Relaxed structures: In5Ga3Se5S3

In In5Ga3Se5S3, one S atom in 9 (site 1 of 3) was replaced by N, P or Sb. All runs used one cell of 48 atoms, in which the atoms and the lattice relaxed.

In5Ga3Se5S3 (P3m1), relaxed in r2SCAN+D3(BJ)-ATM:
{"group": "P3m1", "cell": {"a": 3.859, "c": 33.072}, "sites": [["Ga", "1a", 0, 0, 0.0851], ["Ga", "1a", 0, 0, 0.5867], ["Ga", "1b", "1/3", "2/3", 0.8322], ["In", "1a", 0, 0, 0.1643], ["In", "1a", 0, 0, 0.6657], ["In", "1b", "1/3", "2/3", 0.3285], ["In", "1b", "1/3", "2/3", 0.4127], ["In", "1b", "1/3", "2/3", 0.9114], ["S", "1a", 0, 0, 0.2931], ["S", "1a", 0, 0, 0.8037], ["S", "1b", "1/3", "2/3", 0.1997], ["Se", "1a", 0, 0, 0.4538], ["Se", "1a", 0, 0, 0.9523], ["Se", "1b", "1/3", "2/3", 0.0514], ["Se", "1b", "1/3", "2/3", 0.5529], ["Se", "1b", "1/3", "2/3", 0.7066]]}

N substituting for S (site 1 of 3) in In5Ga3Se5S3 (P3m1), 1 in 9, spin-polarized, relaxed in r2SCAN+D3(BJ):
{"group": "P31m", "cell": {"a": 6.648, "c": 32.434}, "sites": [["Ga", "1a", 0, 0, 0.4099], ["Ga", "1a", 0, 0, 0.9188], ["Ga", "2b", "1/3", "2/3", 0.4093], ["Ga", "2b", "1/3", "2/3", 0.9187], ["Ga", "3c", 0, 0.7156, 0.1736], ["In", "1a", 0, 0, 0.3295], ["In", "1a", 0, 0, 0.8381], ["In", "2b", "1/3", "2/3", 0.3286], ["In", "2b", "1/3", "2/3", 0.838], ["In", "3c", 0, 0.6667, 0.5857], ["In", "3c", 0, 0.6667, 0.6714], ["In", "3c", 0, 0.6727, 0.0926], ["N", "1a", 0, 0, 0.1895], ["S", "1a", 0, 0, 0.7078], ["S", "2b", "1/3", "2/3", 0.1963], ["S", "2b", "1/3", "2/3", 0.7078], ["S", "3c", 0, 0.6668, 0.8015], ["Se", "1a", 0, 0, 0.048], ["Se", "1a", 0, 0, 0.5435], ["Se", "2b", "1/3", "2/3", 0.0515], ["Se", "2b", "1/3", "2/3", 0.5435], ["Se", "3c", 0, 0.6659, 0.4441], ["Se", "3c", 0, 0.6664, 0.9532], ["Se", "3c", 0, 0.6686, 0.2871]]}

N substituting for S (site 1 of 3) in In5Ga3Se5S3 (P3m1), 1 in 9, spin-polarized, relaxed in rVV10:
{"group": "P31m", "cell": {"a": 6.797, "c": 32.427}, "sites": [["Ga", "1a", 0, 0, 0.0811], ["Ga", "1a", 0, 0, 0.5888], ["Ga", "2b", "1/3", "2/3", 0.0812], ["Ga", "2b", "1/3", "2/3", 0.5895], ["Ga", "3c", 0, 0.2845, 0.8256], ["In", "1a", 0, 0, 0.1633], ["In", "1a", 0, 0, 0.6707], ["In", "2b", "1/3", "2/3", 0.1634], ["In", "2b", "1/3", "2/3", 0.6718], ["In", "3c", 0, 0.3281, 0.9083], ["In", "3c", 0, 0.3333, 0.3276], ["In", "3c", 0, 0.3333, 0.4149], ["N", "1a", 0, 0, 0.8097], ["S", "1a", 0, 0, 0.2909], ["S", "2b", "1/3", "2/3", 0.2909], ["S", "2b", "1/3", "2/3", 0.8025], ["S", "3c", 0, 0.3332, 0.2002], ["Se", "1a", 0, 0, 0.4578], ["Se", "1a", 0, 0, 0.9534], ["Se", "2b", "1/3", "2/3", 0.4578], ["Se", "2b", "1/3", "2/3", 0.9503], ["Se", "3c", 0, 0.3311, 0.7139], ["Se", "3c", 0, 0.3336, 0.0458], ["Se", "3c", 0, 0.3342, 0.5538]]}

P substituting for S (site 1 of 3) in In5Ga3Se5S3 (P3m1), 1 in 9, spin-polarized, relaxed in r2SCAN+D3(BJ):
{"group": "P31m", "cell": {"a": 6.696, "c": 32.58}, "sites": [["Ga", "1a", 0, 0, 0.083], ["Ga", "1a", 0, 0, 0.588], ["Ga", "2b", "1/3", "2/3", 0.083], ["Ga", "2b", "1/3", "2/3", 0.588], ["Ga", "3c", 0, 0.3254, 0.8299], ["In", "1a", 0, 0, 0.1634], ["In", "1a", 0, 0, 0.6682], ["In", "2b", "1/3", "2/3", 0.1634], ["In", "2b", "1/3", "2/3", 0.6683], ["In", "3c", 0, 0.3333, 0.3281], ["In", "3c", 0, 0.3333, 0.4135], ["In", "3c", 0, 0.3351, 0.9107], ["P", "1a", 0, 0, 0.801], ["S", "1a", 0, 0, 0.2924], ["S", "2b", "1/3", "2/3", 0.2924], ["S", "2b", "1/3", "2/3", 0.8049], ["S", "3c", 0, 0.3333, 0.1992], ["Se", "1a", 0, 0, 0.4551], ["Se", "1a", 0, 0, 0.9517], ["Se", "2b", "1/3", "2/3", 0.455], ["Se", "2b", "1/3", "2/3", 0.9526], ["Se", "3c", 0, 0.3329, 0.7095], ["Se", "3c", 0, 0.3333, 0.5539], ["Se", "3c", 0, 0.3334, 0.0491]]}

P substituting for S (site 1 of 3) in In5Ga3Se5S3 (P3m1), 1 in 9, spin-polarized, relaxed in rVV10:
{"group": "P31m", "cell": {"a": 6.84, "c": 32.577}, "sites": [["Ga", "1a", 0, 0, 0.0829], ["Ga", "1a", 0, 0, 0.5865], ["Ga", "2b", "1/3", "2/3", 0.0829], ["Ga", "2b", "1/3", "2/3", 0.5867], ["Ga", "3c", 0, 0.3231, 0.8295], ["In", "1a", 0, 0, 0.1648], ["In", "1a", 0, 0, 0.6682], ["In", "2b", "1/3", "2/3", 0.1648], ["In", "2b", "1/3", "2/3", 0.6685], ["In", "3c", 0, 0.3333, 0.414], ["In", "3c", 0, 0.3333, 0.3271], ["In", "3c", 0, 0.3352, 0.9118], ["P", "1a", 0, 0, 0.7988], ["S", "1a", 0, 0, 0.291], ["S", "2b", "1/3", "2/3", 0.291], ["S", "2b", "1/3", "2/3", 0.804], ["S", "3c", 0, 0.3333, 0.201], ["Se", "1a", 0, 0, 0.4563], ["Se", "1a", 0, 0, 0.9537], ["Se", "2b", "1/3", "2/3", 0.4562], ["Se", "2b", "1/3", "2/3", 0.9546], ["Se", "3c", 0, 0.3325, 0.7104], ["Se", "3c", 0, 0.3333, 0.0481], ["Se", "3c", 0, 0.3336, 0.5515]]}

Sb substituting for S (site 1 of 3) in In5Ga3Se5S3 (P3m1), 1 in 9, spin-polarized, relaxed in r2SCAN+D3(BJ):
{"group": "P31m", "cell": {"a": 6.73, "c": 32.786}, "sites": [["Ga", "1a", 0, 0, 0.0851], ["Ga", "1a", 0, 0, 0.5856], ["Ga", "2b", "1/3", "2/3", 0.0849], ["Ga", "2b", "1/3", "2/3", 0.5859], ["Ga", "3c", 0, 0.3565, 0.8325], ["In", "1a", 0, 0, 0.1649], ["In", "1a", 0, 0, 0.6652], ["In", "2b", "1/3", "2/3", 0.1648], ["In", "2b", "1/3", "2/3", 0.6657], ["In", "3c", 0, 0.3333, 0.4127], ["In", "3c", 0, 0.3333, 0.3278], ["In", "3c", 0, 0.3428, 0.9127], ["S", "1a", 0, 0, 0.2927], ["S", "2b", "1/3", "2/3", 0.2927], ["S", "2b", "1/3", "2/3", 0.8041], ["S", "3c", 0, 0.3335, 0.2001], ["Sb", "1a", 0, 0, 0.7997], ["Se", "1a", 0, 0, 0.4537], ["Se", "1a", 0, 0, 0.9503], ["Se", "2b", "1/3", "2/3", 0.4537], ["Se", "2b", "1/3", "2/3", 0.9553], ["Se", "3c", 0, 0.3324, 0.7064], ["Se", "3c", 0, 0.333, 0.0515], ["Se", "3c", 0, 0.3336, 0.5523]]}

Sb substituting for S (site 1 of 3) in In5Ga3Se5S3 (P3m1), 1 in 9, spin-polarized, relaxed in rVV10 (doubtful):
{"group": "P31m", "cell": {"a": 6.88, "c": 32.706}, "sites": [["Ga", "1a", 0, 0, 0.416], ["Ga", "1a", 0, 0, 0.9156], ["Ga", "2b", "1/3", "2/3", 0.4158], ["Ga", "2b", "1/3", "2/3", 0.9156], ["Ga", "3c", 0, 0.6535, 0.1673], ["In", "1a", 0, 0, 0.3347], ["In", "1a", 0, 0, 0.834], ["In", "2b", "1/3", "2/3", 0.3342], ["In", "2b", "1/3", "2/3", 0.834], ["In", "3c", 0, 0.6595, 0.0853], ["In", "3c", 0, 0.6667, 0.6736], ["In", "3c", 0, 0.6667, 0.5869], ["S", "1a", 0, 0, 0.7091], ["S", "2b", "1/3", "2/3", 0.1944], ["S", "2b", "1/3", "2/3", 0.709], ["S", "3c", 0, 0.6666, 0.7984], ["Sb", "1a", 0, 0, 0.205], ["Se", "1a", 0, 0, 0.0459], ["Se", "1a", 0, 0, 0.5452], ["Se", "2b", "1/3", "2/3", 0.0421], ["Se", "2b", "1/3", "2/3", 0.5452], ["Se", "3c", 0, 0.6666, 0.4505], ["Se", "3c", 0, 0.6668, 0.95], ["Se", "3c", 0, 0.6674, 0.2927]]}

Sb substituting for S (site 1 of 3) in In5Ga3Se5S3 (P3m1), 1 in 9, spin-polarized, relaxed in r2SCAN+D3(BJ)-ATM:
{"group": "P31m", "cell": {"a": 6.738, "c": 32.924}, "sites": [["Ga", "1a", 0, 0, 0.0852], ["Ga", "1a", 0, 0, 0.5857], ["Ga", "2b", "1/3", "2/3", 0.0851], ["Ga", "2b", "1/3", "2/3", 0.586], ["Ga", "3c", 0, 0.6437, 0.8326], ["In", "1a", 0, 0, 0.1648], ["In", "1a", 0, 0, 0.6651], ["In", "2b", "1/3", "2/3", 0.1647], ["In", "2b", "1/3", "2/3", 0.6656], ["In", "3c", 0, 0.6572, 0.9125], ["In", "3c", 0, 0.6667, 0.328], ["In", "3c", 0, 0.6667, 0.4127], ["S", "1a", 0, 0, 0.2931], ["S", "2b", "1/3", "2/3", 0.2931], ["S", "2b", "1/3", "2/3", 0.8044], ["S", "3c", 0, 0.6665, 0.1998], ["Sb", "1a", 0, 0, 0.7998], ["Se", "1a", 0, 0, 0.4534], ["Se", "1a", 0, 0, 0.9499], ["Se", "2b", "1/3", "2/3", 0.4534], ["Se", "2b", "1/3", "2/3", 0.9549], ["Se", "3c", 0, 0.6664, 0.5525], ["Se", "3c", 0, 0.6669, 0.0518], ["Se", "3c", 0, 0.6675, 0.7061]]}
